Relaxed structures: NbVCu2Ge4

One point defect at a time was put into NbVCu2Ge4: Cu vacancy; H interstitial. The perfect cell has 32 atoms. Its lattice was held, and the atoms relaxed.

A neutral Cu vacancy in NbVCu2Ge4 (P4mm), 32-atom cell, relaxed in r2SCAN:
{"group": "Imm2", "cell": {"a": 7.273, "b": 7.273, "c": 17.589}, "sites": [["Cu", "2a", 0, 0, 0.1418], ["Cu", "2a", 0, 0, 0.6404], ["Cu", "2b", 0, 0.5, 0.6404], ["Cu", "8e", 0.2495, 0.2501, 0.6404], ["Ge", "2a", 0, 0, 0.382], ["Ge", "2a", 0, 0, 0.8832], ["Ge", "2b", 0, 0.5, 0.3835], ["Ge", "2b", 0, 0.5, 0.8831], ["Ge", "4c", 0.2417, 0.5, 0.0512], ["Ge", "4c", 0.2497, 0.5, 0.546], ["Ge", "4d", 0, 0.2505, 0.7339], ["Ge", "4d", 0, 0.2625, 0.2281], ["Ge", "8e", 0.2489, 0.2489, 0.3829], ["Nb", "4d", 0, 0.2474, 0.4998], ["Nb", "4d", 0, 0.2488, 0.9999], ["V", "4c", 0.2487, 0, 0.7737], ["V", "4c", 0.2495, 0, 0.2734]]}

A neutral Cu vacancy in NbVCu2Ge4 (P4mm), 32-atom cell, relaxed in PBEsol:
{"group": "Imm2", "cell": {"a": 7.247, "b": 7.247, "c": 17.406}, "sites": [["Cu", "2a", 0, 0, 0.1414], ["Cu", "2a", 0, 0, 0.6404], ["Cu", "2b", 0, 0.5, 0.6402], ["Cu", "8e", 0.2493, 0.2505, 0.6403], ["Ge", "2a", 0, 0, 0.3821], ["Ge", "2a", 0, 0, 0.8833], ["Ge", "2b", 0, 0.5, 0.3836], ["Ge", "2b", 0, 0.5, 0.883], ["Ge", "4c", 0.241, 0.5, 0.0506], ["Ge", "4c", 0.2495, 0.5, 0.545], ["Ge", "4d", 0, 0.2508, 0.7347], ["Ge", "4d", 0, 0.2631, 0.2286], ["Ge", "8e", 0.2488, 0.2489, 0.3829], ["Nb", "4d", 0, 0.247, 0.5005], ["Nb", "4d", 0, 0.2488, 0.0004], ["V", "4c", 0.2485, 0, 0.7733], ["V", "4c", 0.2488, 0, 0.2729]]}

A neutral H interstitial in NbVCu2Ge4 (P4mm), 32-atom cell, relaxed in r2SCAN:
{"group": "I4mm", "cell": {"a": 7.273, "c": 17.589}, "sites": [["Cu", "8d", 0, 0.2502, 0.3823], ["Cu", "8d", 0, 0.2524, 0.8819], ["Ge", "2a", 0, 0, 0.2886], ["Ge", "2a", 0, 0, 0.7796], ["Ge", "4b", 0, 0.5, 0.287], ["Ge", "8c", 0.2478, 0.2478, 0.4768], ["Ge", "8d", 0, 0.2502, 0.6246], ["Ge", "8d", 0, 0.2506, 0.1248], ["H", "2a", 0, 0, 0.9096], ["Nb", "8c", 0.2495, 0.2495, 0.2414], ["V", "2a", 0, 0, 0.0149], ["V", "2a", 0, 0, 0.516], ["V", "4b", 0, 0.5, 0.0152]]}

A neutral H interstitial in NbVCu2Ge4 (P4mm), 32-atom cell, relaxed in PBEsol:
{"group": "I4mm", "cell": {"a": 7.247, "c": 17.406}, "sites": [["Cu", "8d", 0, 0.2503, 0.3823], ["Cu", "8d", 0, 0.2524, 0.8818], ["Ge", "2a", 0, 0, 0.2878], ["Ge", "2a", 0, 0, 0.7791], ["Ge", "4b", 0, 0.5, 0.2861], ["Ge", "8c", 0.2481, 0.2481, 0.4776], ["Ge", "8d", 0, 0.2502, 0.6246], ["Ge", "8d", 0, 0.2505, 0.1249], ["H", "2a", 0, 0, 0.9092], ["Nb", "8c", 0.2494, 0.2494, 0.242], ["V", "2a", 0, 0, 0.0147], ["V", "2a", 0, 0, 0.5154], ["V", "4b", 0, 0.5, 0.0147]]}
